Relaxed structures: CsHgTlCl6

In CsHgTlCl6, every Cs atom was replaced by K or Rb. Each began in the structure of CsHgTlCl6, and the atoms and the lattice relaxed within its symmetry.

CsHgTlCl6 (P312), relaxed in BLYP (SIESTA):
{"group": "P312", "cell": {"a": 7.216, "c": 7.843}, "sites": [["Cl", "6l", 0.0056, 0.3851, 0.2967], ["Cs", "1a", 0, 0, 0], ["Hg", "1f", "2/3", "1/3", 0.5], ["Tl", "1d", "1/3", "2/3", 0.5]]}

KHgTlCl6 (P312), relaxed in PBEsol (VASP):
{"group": "P312", "cell": {"a": 6.811, "c": 6.788}, "sites": [["Cl", "6l", 0.0072, 0.3734, 0.2774], ["Hg", "1f", "2/3", "1/3", 0.5], ["K", "1a", 0, 0, 0], ["Tl", "1d", "1/3", "2/3", 0.5]]}

KHgTlCl6 (P312), relaxed in r2SCAN (VASP):
{"group": "P312", "cell": {"a": 6.852, "c": 6.783}, "sites": [["Cl", "6l", 0.0085, 0.3724, 0.2766], ["Hg", "1f", "2/3", "1/3", 0.5], ["K", "1a", 0, 0, 0], ["Tl", "1d", "1/3", "2/3", 0.5]]}

RbHgTlCl6 (P312), relaxed in HSE06 (VASP):
{"group": "P312", "cell": {"a": 6.893, "c": 7.286}, "sites": [["Cl", "6l", 0.0094, 0.3781, 0.2931], ["Hg", "1f", "2/3", "1/3", 0.5], ["Rb", "1a", 0, 0, 0], ["Tl", "1d", "1/3", "2/3", 0.5]]}

RbHgTlCl6 (P312), relaxed in BLYP (SIESTA):
{"group": "P312", "cell": {"a": 7.187, "c": 7.377}, "sites": [["Cl", "6l", 0.0057, 0.3804, 0.2851], ["Hg", "1f", "2/3", "1/3", 0.5], ["Rb", "1a", 0, 0, 0], ["Tl", "1d", "1/3", "2/3", 0.5]]}

RbHgTlCl6 (P312), held on the lattice of CsHgTlCl6, relaxed in HSE06 (VASP):
{"group": "P312", "cell": {"a": 6.912, "c": 7.759}, "sites": [["Cl", "6l", 0.0098, 0.3754, 0.306], ["Hg", "1f", "2/3", "1/3", 0.5], ["Rb", "1a", 0, 0, 0], ["Tl", "1d", "1/3", "2/3", 0.5]]}

RbHgTlCl6 (P312), held on the lattice of CsHgTlCl6, relaxed in PBEsol (VASP):
{"group": "P312", "cell": {"a": 6.842, "c": 7.63}, "sites": [["Cl", "6l", 0.0075, 0.3719, 0.3021], ["Hg", "1f", "2/3", "1/3", 0.5], ["Rb", "1a", 0, 0, 0], ["Tl", "1d", "1/3", "2/3", 0.5]]}

RbHgTlCl6 (P312), held on the lattice of CsHgTlCl6, relaxed in r2SCAN (VASP):
{"group": "P312", "cell": {"a": 6.87, "c": 7.796}, "sites": [["Cl", "6l", 0.0089, 0.3691, 0.3057], ["Hg", "1f", "2/3", "1/3", 0.5], ["Rb", "1a", 0, 0, 0], ["Tl", "1d", "1/3", "2/3", 0.5]]}
